Relaxed structures: RbErS2

A uniaxial stress strained RbErS2 along [1-100]. Positive strain is tensile. The atoms and the rest of the lattice relaxed, so that the only stress is the imposed one.

RbErS2 (R-3m), spin-polarized, relaxed in PBEsol (VASP):
{"group": "R-3m", "cell": {"a": 4.005, "c": 22.561}, "sites": [["Er", "3b", 0, 0, 0.5], ["Rb", "3a", 0, 0, 0], ["S", "6c", 0, 0, 0.2302]]}

RbErS2 (R-3m), -2% uniaxial strain along [1-100], spin-polarized, relaxed in PBEsol (VASP):
{"group": "C2/m", "cell": {"a": 6.827, "b": 4.048, "c": 7.894, "beta": 107.4}, "sites": [["Er", "2d", 0, 0.5, 0.5], ["Rb", "2a", 0, 0, 0], ["S", "4i", 0.2301, 0, 0.6912]]}

RbErS2 (R-3m), -1% uniaxial strain along [1-100], spin-polarized, relaxed in PBEsol (VASP):
{"group": "C2/m", "cell": {"a": 6.897, "b": 4.038, "c": 7.869, "beta": 107.3}, "sites": [["Er", "2d", 0, 0.5, 0.5], ["Rb", "2a", 0, 0, 0], ["S", "4i", 0.2298, 0, 0.6907]]}

RbErS2 (R-3m), +1% uniaxial strain along [1-100], spin-polarized, relaxed in PBEsol (VASP):
{"group": "C2/m", "cell": {"a": 7.036, "b": 3.978, "c": 7.848, "beta": 106.79}, "sites": [["Er", "2d", 0, 0.5, 0.5], ["Rb", "2a", 0, 0, 0], ["S", "4i", 0.2311, 0, 0.6911]]}

RbErS2 (R-3m), +2% uniaxial strain along [1-100], spin-polarized, relaxed in PBEsol (VASP):
{"group": "C2/m", "cell": {"a": 7.106, "b": 3.969, "c": 7.827, "beta": 106.78}, "sites": [["Er", "2d", 0, 0.5, 0.5], ["Rb", "2a", 0, 0, 0], ["S", "4i", 0.2309, 0, 0.6907]]}

RbErS2 (R-3m), +2% uniaxial strain along [1-100], other dimensions held, spin-polarized, relaxed in PBEsol (VASP):
{"group": "C2/m", "cell": {"a": 7.106, "b": 4.022, "c": 7.847, "beta": 107.57}, "sites": [["Er", "2d", 0, 0.5, 0.5], ["Rb", "2a", 0, 0, 0], ["S", "4i", 0.2321, 0, 0.6898]]}
